Relaxed structures: Ga2Al4As3Sb3

Shear strain was applied to Ga2Al4As3Sb3 between [100] and [010]. The strain is the decrease of the right angle between them, in hundredths of a radian. Indices refer to the conventional cell of the ordered crystal (Cm). Only the atoms relaxed in the strained cells.

Ga2Al4As3Sb3 (Cm), relaxed in BLYP (VASP):
{"group": "Cm", "cell": {"a": 18.68, "b": 4.31, "c": 8.626, "beta": 103.3}, "sites": [["Al", "2a", 0.1599, 0.5, 0.847], ["Al", "2a", 0.1734, 0.5, 0.322], ["Al", "2a", 0.3269, 0, 0.6522], ["Al", "2a", 0.3388, 0, 0.1773], ["As", "2a", 0.0827, 0.5, 0.0515], ["As", "2a", 0.2521, 0, 0.3658], ["As", "2a", 0.4157, 0.5, 0.2092], ["Ga", "2a", 0.0015, 0, 0.0143], ["Ga", "2a", 0.4985, 0.5, 0.486], ["Sb", "2a", 0.0866, 0.5, 0.5364], ["Sb", "2a", 0.2482, 0, 0.8817], ["Sb", "2a", 0.4158, 0.5, 0.7067]]}

Ga2Al4As3Sb3 (Cm), relaxed in LDA (CP2K):
{"group": "Cm", "cell": {"a": 17.971, "b": 4.149, "c": 8.306, "beta": 103.33}, "sites": [["Al", "2a", 0.1602, 0.5, 0.8229], ["Al", "2a", 0.173, 0.5, 0.3473], ["Al", "2a", 0.3266, 0, 0.6786], ["Al", "2a", 0.3412, 0, 0.1527], ["As", "2a", 0.0833, 0, 0.7912], ["As", "2a", 0.2478, 0.5, 0.6353], ["As", "2a", 0.4194, 0, 0.9482], ["Ga", "2a", 0.0014, 0, 0.514], ["Ga", "2a", 0.4986, 0.5, 0.9857], ["Sb", "2a", 0.083, 0, 0.292], ["Sb", "2a", 0.252, 0.5, 0.1178], ["Sb", "2a", 0.4136, 0, 0.4643]]}

Ga2Al4As3Sb3 (Cm), +2.25% shear strain between [100] and [010], relaxed in PBEsol (GPAW):
12
Lattice="0.0471 4.1869 0 -1.9339 -0.0218 8.1582 9.0444 -1.9914 0.0002" pbc="T T T"
Ga -0.007 0.008 0.115
As 1.384 2.102 0.424
Al 5.82 0.076 1.445
As 7.173 2.169 1.704
Al 2.551 2.129 2.62
As 3.868 0.035 2.973
Ga 8.084 -1.995 3.969
Sb 0.562 2.084 4.371
Al 4.664 0.068 5.322
Sb 6.218 2.156 5.776
Al 1.262 2.117 6.915
Sb 2.793 0.018 7.198

Ga2Al4As3Sb3 (Cm), +2.25% shear strain between [100] and [010], relaxed in BLYP (VASP):
12
Lattice="0.0485 4.3102 0 -1.9883 -0.0224 8.3935 9.3163 -2.0501 0.0043" pbc="T T T"
Ga -0.001 0.005 0.121
As 1.468 2.17 0.434
Al 5.975 0.072 1.49
As 7.374 2.232 1.758
Al 2.623 2.191 2.705
As 3.983 0.041 3.074
Ga 8.369 2.254 4.082
Sb 0.575 2.147 4.502
Al 4.811 0.064 5.478
Sb 6.388 2.217 5.936
Al 1.326 2.182 7.109
Sb 2.883 0.023 7.402

Ga2Al4As3Sb3 (Cm), +2.25% shear strain between [100] and [010], relaxed in LDA (CP2K):
12
Lattice="0.0467 4.1491 0 -1.9156 -0.0216 8.0818 8.962 -1.9735 0.0008" pbc="T T T"
Ga -0.003 0.009 0.116
As 1.373 2.084 0.419
Al 5.768 0.074 1.431
As 7.112 2.149 1.688
Al 2.524 2.109 2.598
As 3.833 0.034 2.948
Ga 8.007 -1.977 3.929
Sb 0.551 2.066 4.33
Al 4.625 0.066 5.276
Sb 6.16 2.137 5.723
Al 1.253 2.098 6.848
Sb 2.767 0.018 7.131

Ga2Al4As3Sb3 (Cm), +4.5% shear strain between [100] and [010], relaxed in PBEsol (GPAW):
12
Lattice="0.0942 4.1869 0 -1.9339 -0.0435 8.1582 9.0209 -1.8894 0.0002" pbc="T T T"
Ga -0.007 0.015 0.114
As 1.409 2.11 0.424
Al 5.819 0.151 1.445
As 7.197 2.244 1.705
Al 2.574 2.164 2.62
As 3.868 0.069 2.973
Ga 8.06 -1.897 3.969
Sb 0.586 2.074 4.371
Al 4.663 0.136 5.322
Sb 6.241 2.219 5.776
Al 1.286 2.141 6.915
Sb 2.794 0.035 7.198

Ga2Al4As3Sb3 (Cm), +4.5% shear strain between [100] and [010], relaxed in BLYP (VASP):
12
Lattice="0.097 4.3102 0 -1.9883 -0.0448 8.3935 9.2921 -1.9451 0.0043" pbc="T T T"
Ga -0.002 0.009 0.12
As 1.494 2.182 0.433
Al 5.974 0.144 1.491
As 7.399 2.309 1.759
Al 2.647 2.226 2.704
As 3.983 0.08 3.074
Ga 8.296 -1.955 4.082
Sb 0.601 2.141 4.502
Al 4.81 0.13 5.478
Sb 6.413 2.28 5.936
Al 1.35 2.209 7.109
Sb 2.884 0.046 7.402

Ga2Al4As3Sb3 (Cm), +4.5% shear strain between [100] and [010], relaxed in LDA (CP2K):
12
Lattice="0.0933 4.1491 0 -1.9156 -0.0431 8.0818 8.9387 -1.8724 0.0008" pbc="T T T"
Ga -0.004 0.015 0.115
As 1.398 2.092 0.419
Al 5.767 0.148 1.432
As 7.136 2.224 1.688
Al 2.547 2.143 2.598
As 3.834 0.068 2.948
Ga 7.983 -1.877 3.929
Sb 0.575 2.058 4.33
Al 4.625 0.132 5.275
Sb 6.184 2.199 5.722
Al 1.276 2.121 6.848
Sb 2.768 0.036 7.131

Ga2Al4As3Sb3 (Cm), +6.75% shear strain between [100] and [010], relaxed in PBEsol (GPAW):
12
Lattice="0.1413 4.1869 0 -1.9339 -0.0653 8.1582 8.9973 -1.7874 0.0002" pbc="T T T"
Ga -0.009 0.023 0.114
As 1.434 2.118 0.424
Al 5.818 0.227 1.445
As 7.221 2.32 1.705
Al 2.596 2.2 2.62
As 3.869 0.104 2.974
Ga 8.036 -1.799 3.969
Sb 0.61 2.063 4.372
Al 4.662 0.205 5.321
Sb 6.265 2.282 5.775
Al 1.309 2.165 6.915
Sb 2.796 0.052 7.198

Ga2Al4As3Sb3 (Cm), +6.75% shear strain between [100] and [010], relaxed in BLYP (VASP):
12
Lattice="0.1456 4.3102 0.0001 -1.9883 -0.0672 8.3935 9.2678 -1.8401 0.0043" pbc="T T T"
Ga -0.005 0.011 0.12
As 1.521 2.194 0.433
Al 5.972 0.215 1.491
As 7.424 2.386 1.76
Al 2.669 2.261 2.704
As 3.984 0.12 3.075
Ga 8.271 -1.854 4.082
Sb 0.627 2.135 4.503
Al 4.809 0.195 5.477
Sb 6.437 2.343 5.936
Al 1.374 2.236 7.109
Sb 2.886 0.07 7.402

Ga2Al4As3Sb3 (Cm), +6.75% shear strain between [100] and [010], relaxed in LDA (CP2K):
12
Lattice="0.14 4.1491 0 -1.9156 -0.0647 8.0818 8.9153 -1.7713 0.0008" pbc="T T T"
Ga -0.005 0.022 0.115
As 1.423 2.101 0.418
Al 5.765 0.223 1.432
As 7.16 2.299 1.689
Al 2.569 2.177 2.598
As 3.834 0.103 2.949
Ga 7.959 -1.779 3.929
Sb 0.599 2.05 4.331
Al 4.623 0.199 5.275
Sb 6.208 2.261 5.722
Al 1.3 2.144 6.848
Sb 2.77 0.054 7.131
